Relaxed structures: KFe2As2

One point defect at a time was put into KFe2As2: K vacancy; As-on-Fe antisite; As vacancy. The perfect cell has 25 atoms. Its lattice was held, and the atoms relaxed.

KFe2As2 (I4/mmm), spin-polarized, relaxed in LDA (VASP):
{"group": "I4/mmm", "cell": {"a": 3.677, "c": 13.413}, "sites": [["As", "4e", 0, 0, 0.3509], ["Fe", "4d", 0, 0.5, 0.25], ["K", "2a", 0, 0, 0]]}

A neutral K vacancy in KFe2As2 (I4/mmm), 25-atom cell, spin-polarized, relaxed in LDA (VASP):
{"group": "I4/m", "cell": {"a": 8.221, "c": 13.413}, "sites": [["As", "4e", 0, 0, 0.3518], ["As", "16i", 0.0988, 0.703, 0.1486], ["Fe", "4d", 0, 0.5, 0.25], ["Fe", "16i", 0.1003, 0.2009, 0.2511], ["K", "8h", 0.1104, 0.6954, 0.5]]}

A neutral As-on-Fe antisite in KFe2As2 (I4/mmm), 25-atom cell, spin-polarized, relaxed in LDA (VASP):
{"group": "I-4", "cell": {"a": 8.221, "c": 13.413}, "sites": [["As", "2c", 0, 0.5, 0.25], ["As", "4e", 0, 0, 0.3469], ["As", "8g", 0.1149, 0.733, 0.1385], ["As", "8g", 0.1153, 0.6981, 0.8518], ["Fe", "2d", 0, 0.5, 0.75], ["Fe", "8g", 0.0838, 0.2028, 0.754], ["Fe", "8g", 0.0982, 0.2166, 0.2502], ["K", "2a", 0, 0, 0], ["K", "8g", 0.0891, 0.6976, 0.496]]}

A neutral As vacancy in KFe2As2 (I4/mmm), 25-atom cell, spin-polarized, relaxed in LDA (VASP):
{"group": "I4", "cell": {"a": 8.221, "c": 13.413}, "sites": [["As", "2a", 0, 0, 0.2527], ["As", "8c", 0.1018, 0.6962, 0.7483], ["As", "8c", 0.1071, 0.696, 0.4486], ["Fe", "4b", 0, 0.5, 0.349], ["Fe", "8c", 0.0895, 0.1804, 0.8517], ["Fe", "8c", 0.0992, 0.2035, 0.3522], ["K", "2a", 0, 0, 0.5992], ["K", "8c", 0.1002, 0.7016, 0.099]]}
